Relaxed structures: Zr2Pt2GaBi

In Zr2Pt2GaBi, a fraction x of the Zr atoms was replaced by Hf. Every composition used one cell of 12 atoms with 4 of these sites, and the atoms and the lattice relaxed.

HfZr3Pt4Ga2Bi2 (C2), relaxed in PBEsol:
{"group": "C2", "cell": {"a": 8.923, "b": 12.571, "c": 6.308, "beta": 134.9}, "sites": [["Bi", "2a", 0, 0.5001, 0], ["Bi", "2b", 0, 0.7492, 0.5], ["Ga", "2a", 0, 0.0002, 0], ["Ga", "2b", 0, 0.25, 0.5], ["Hf", "2b", 0, 0.0051, 0.5], ["Pt", "4c", 0.2333, 0.1245, 0.9822], ["Pt", "4c", 0.2483, 0.8757, 0.4843], ["Zr", "2a", 0, 0.245, 0], ["Zr", "2a", 0, 0.7555, 0], ["Zr", "2b", 0, 0.4946, 0.5]]}

HfZr3Pt4Ga2Bi2 (C2), relaxed in r2SCAN:
{"group": "C2", "cell": {"a": 8.978, "b": 12.653, "c": 6.347, "beta": 134.92}, "sites": [["Bi", "2a", 0, 0.5001, 0], ["Bi", "2b", 0, 0.7493, 0.5], ["Ga", "2a", 0, 0.0002, 0], ["Ga", "2b", 0, 0.2498, 0.5], ["Hf", "2b", 0, 0.0057, 0.5], ["Pt", "4c", 0.233, 0.1244, 0.9818], ["Pt", "4c", 0.2481, 0.8758, 0.4842], ["Zr", "2a", 0, 0.2444, 0], ["Zr", "2a", 0, 0.756, 0], ["Zr", "2b", 0, 0.494, 0.5]]}

HfZr3Pt4Ga2Bi2 (C2), relaxed in r2SCAN+D3(BJ)-ATM:
{"group": "C2", "cell": {"a": 8.953, "b": 12.616, "c": 6.329, "beta": 134.92}, "sites": [["Bi", "2a", 0, 0.5001, 0], ["Bi", "2b", 0, 0.7493, 0.5], ["Ga", "2a", 0, 0.0002, 0], ["Ga", "2b", 0, 0.2498, 0.5], ["Hf", "2b", 0, 0.0055, 0.5], ["Pt", "4c", 0.2332, 0.1245, 0.982], ["Pt", "4c", 0.2482, 0.8757, 0.4843], ["Zr", "2a", 0, 0.2446, 0], ["Zr", "2a", 0, 0.7559, 0], ["Zr", "2b", 0, 0.4942, 0.5]]}

HfZrPt2GaBi (I-4), relaxed in PBEsol:
{"group": "I-4", "cell": {"a": 6.309, "c": 12.558}, "sites": [["Bi", "2b", 0, 0, 0.5], ["Bi", "2d", 0, 0.5, 0.75], ["Ga", "2a", 0, 0, 0], ["Ga", "2c", 0, 0.5, 0.25], ["Hf", "4f", 0, 0.5, 0.0053], ["Pt", "8g", 0.2348, 0.7506, 0.1239], ["Zr", "4e", 0, 0, 0.2447]]}

HfZrPt2GaBi (I-4), relaxed in r2SCAN:
{"group": "I-4", "cell": {"a": 6.345, "c": 12.636}, "sites": [["Bi", "2b", 0, 0, 0.5], ["Bi", "2d", 0, 0.5, 0.75], ["Ga", "2a", 0, 0, 0], ["Ga", "2c", 0, 0.5, 0.25], ["Hf", "4f", 0, 0.5, 0.0059], ["Pt", "8g", 0.2347, 0.2494, 0.1237], ["Zr", "4e", 0, 0, 0.2441]]}

HfZrPt2GaBi (I-4), relaxed in r2SCAN+D3(BJ)-ATM:
{"group": "I-4", "cell": {"a": 6.327, "c": 12.6}, "sites": [["Bi", "2b", 0, 0, 0.5], ["Bi", "2d", 0, 0.5, 0.75], ["Ga", "2a", 0, 0, 0], ["Ga", "2c", 0, 0.5, 0.25], ["Hf", "4f", 0, 0.5, 0.0057], ["Pt", "8g", 0.2349, 0.7506, 0.1238], ["Zr", "4e", 0, 0, 0.2443]]}

Hf3ZrPt4Ga2Bi2 (C2), relaxed in PBEsol:
{"group": "C2", "cell": {"a": 8.909, "b": 12.542, "c": 6.298, "beta": 134.9}, "sites": [["Bi", "2a", 0, 0.4992, 0], ["Bi", "2b", 0, 0.2501, 0.5], ["Ga", "2a", 0, 0.0001, 0], ["Ga", "2b", 0, 0.7502, 0.5], ["Hf", "2a", 0, 0.7553, 0], ["Hf", "2b", 0, 0.5056, 0.5], ["Hf", "2b", 0, 0.9948, 0.5], ["Pt", "4c", 0.2337, 0.8756, 0.4821], ["Pt", "4c", 0.2489, 0.6245, 0.9852], ["Zr", "2a", 0, 0.2445, 0]]}

Hf3ZrPt4Ga2Bi2 (C2), relaxed in r2SCAN:
{"group": "C2", "cell": {"a": 8.958, "b": 12.616, "c": 6.332, "beta": 134.91}, "sites": [["Bi", "2a", 0, 0.4993, 0], ["Bi", "2b", 0, 0.2501, 0.5], ["Ga", "2a", 0, 0.9999, 0], ["Ga", "2b", 0, 0.7502, 0.5], ["Hf", "2a", 0, 0.7558, 0], ["Hf", "2b", 0, 0.5062, 0.5], ["Hf", "2b", 0, 0.9943, 0.5], ["Pt", "4c", 0.2335, 0.8757, 0.4818], ["Pt", "4c", 0.2488, 0.6245, 0.9852], ["Zr", "2a", 0, 0.2439, 0]]}

Hf3ZrPt4Ga2Bi2 (C2), relaxed in r2SCAN+D3(BJ)-ATM:
{"group": "C2", "cell": {"a": 8.933, "b": 12.581, "c": 6.315, "beta": 134.91}, "sites": [["Bi", "2a", 0, 0.4993, 0], ["Bi", "2b", 0, 0.2501, 0.5], ["Ga", "2a", 0, 0.9999, 0], ["Ga", "2b", 0, 0.7502, 0.5], ["Hf", "2a", 0, 0.7556, 0], ["Hf", "2b", 0, 0.506, 0.5], ["Hf", "2b", 0, 0.9944, 0.5], ["Pt", "4c", 0.2337, 0.8757, 0.482], ["Pt", "4c", 0.2488, 0.6245, 0.9853], ["Zr", "2a", 0, 0.2441, 0]]}

Hf2Pt2GaBi (I-42d), relaxed in HSE06:
{"group": "I-42d", "cell": {"a": 6.323, "c": 12.593}, "sites": [["Bi", "4b", 0, 0, 0.5], ["Ga", "4a", 0, 0, 0], ["Hf", "8c", 0, 0, 0.2438], ["Pt", "8d", 0.2374, 0.75, 0.125]]}

Hf2Pt2GaBi (I-42d), relaxed in PBEsol:
{"group": "I-42d", "cell": {"a": 6.299, "c": 12.528}, "sites": [["Bi", "4b", 0, 0, 0.5], ["Ga", "4a", 0, 0, 0], ["Hf", "8c", 0, 0, 0.2445], ["Pt", "8d", 0.2352, 0.25, 0.125]]}

Hf2Pt2GaBi (I-42d), relaxed in r2SCAN+D3(BJ)-ATM:
{"group": "I-42d", "cell": {"a": 6.314, "c": 12.563}, "sites": [["Bi", "4b", 0, 0, 0.5], ["Ga", "4a", 0, 0, 0], ["Hf", "8c", 0, 0, 0.2441], ["Pt", "8d", 0.2353, 0.75, 0.125]]}
